Monoclinic B4PN3 from first principles

B4PN3 was built from BN (P63mc) by replacing 25% of the N by P in an ordered pattern.

Our DFT code relaxed the cell in LDA, with our DFT code's soft PAW datasets, plane waves to 420 eV, Gaussian smearing of 0.02 eV. A copy was also relaxed with the machine-learned potential MACE-MPA-0.

Computing times, on virtual CPUs of a shared Intel Xeon (Granite Rapids) server
Method | k-points | One run
LDA (our DFT code) | 10×10×10 | 82 s on 1 CPU
MACE-MPA-0 | n/a | under 1 s on 1 CPU
One run is the wall time to compute the 8-atom cell from scratch, at fixed geometry with those k-points, plus any analysis of its bands, orbitals and charges, which differs between methods.

The formation energy's elemental references include orthorhombic P.

Property | LDA | MACE-MPA-0
Band gap (eV) | 0.99 | n/a
Formation energy (eV/atom) | −0.785 | −0.526
Volume per atom (Å³) | 7.11 | 7.49
Bulk modulus (GPa) | 297 | 242

In LDA the gap is indirect; the valence edge is mainly B p and P p. The tight-binding model GFN1-xTB disagrees on the band gap, giving 3.46 eV. Local-orbital LDA in the program SIESTA disagrees on the formation energy, giving −1.019 eV/atom.

At 0 K, LDA finds no imaginary vibration at the zone centre. Its LDA energy of mixing from BN and BP in the P63mc structure is +482 meV/atom.

data_B4PN3
_symmetry_space_group_name_H-M 'Cm'
_symmetry_Int_Tables_number 8
_cell_length_a 10.141
_cell_length_b 2.684
_cell_length_c 4.713
_cell_angle_alpha 90
_cell_angle_beta 117.51
_cell_angle_gamma 90
loop_
_atom_site_label
_atom_site_fract_x
_atom_site_fract_y
_atom_site_fract_z
B1 0.0185 0 0.3471
B2 0.4985 0 0.831
B3 0.2319 0 0.8664
B4 0.7484 0 0.4448
P1 0.8132 0 0.1434
N1 0.3107 0 0.6492
N2 0.0565 0 0.7231
N3 0.5724 0 0.2451